Computed properties of W3MoO8 (Imm2)

This crystal was derived from W3MoS8 (Imm2; itself made from WS2 by substitution) by replacing S by O.

The geometry is from PBE+D3(BJ) (420 eV cutoff) under symmetry constraints. Single-point runs followed with the hybrid HSE03. Values from the machine-learned potential PET-MAD-S 1.6+D3(BJ) follow a separate relaxation.

Computing times, on virtual CPUs of a shared Intel Xeon (Granite Rapids) server
Method | k-points | One run
PBE+D3(BJ) | 7×7×7 | 3.7 min on 1 CPU
r2SCAN | 7×7×7 | 2.5 min on 1 CPU
HSE03 | 4×4×4 | 2.1 min on 4 CPUs
PET-MAD-S 1.6+D3(BJ) | n/a | under 1 s on 1 CPU
One run is the wall time to compute the 12-atom cell from scratch, at fixed geometry with those k-points, plus any analysis of its bands, orbitals and charges, which differs between methods.

The HSE03 k-mesh misses a band edge, which was reached by a step of 0.24 eV along the PBE+D3(BJ) bands. Spin-orbit coupling is left out of the properties listed below, though the crystal holds W.

Property | Method and value
Band gap (eV) | PBE+D3(BJ) gives 0.74, HSE03 gives 1.16
Formation energy (eV/atom) | PBE+D3(BJ) gives −1.904
Volume per atom (Å³) | PBE+D3(BJ) gives 11.53, PET-MAD-S 1.6+D3(BJ) gives 11.74
Bulk modulus (GPa) | PET-MAD-S 1.6+D3(BJ) gives 95

In PBE+D3(BJ) the gap is indirect; the valence edge is mainly O p and W d; the conduction edge is mainly Mo d and W d.

At 0 K, PET-MAD-S 1.6+D3(BJ) finds no imaginary vibration in a supercell of 48 atoms.

The crystal is orthorhombic (Imm2). Its primitive cell in fractional coordinates:
a, b, c = 2.821, 4.887, 10.425 Å; α, β, γ = 76.44°, 97.78°, 90°
O 0.8115 0.8548 0.6231
O 0.5611 0.7694 0.1222
O 0.6884 0.9778 0.3769
O 0.4389 0.8916 0.8778
O 0.3116 0.3547 0.6231
O 0.0612 0.2756 0.1225
O 0.1885 0.4778 0.3769
O 0.9388 0.3981 0.8775
Mo 0.5 0.1689 0
W 0 0.6651 0
W 0.25 0.083 0.5
W 0.75 0.583 0.5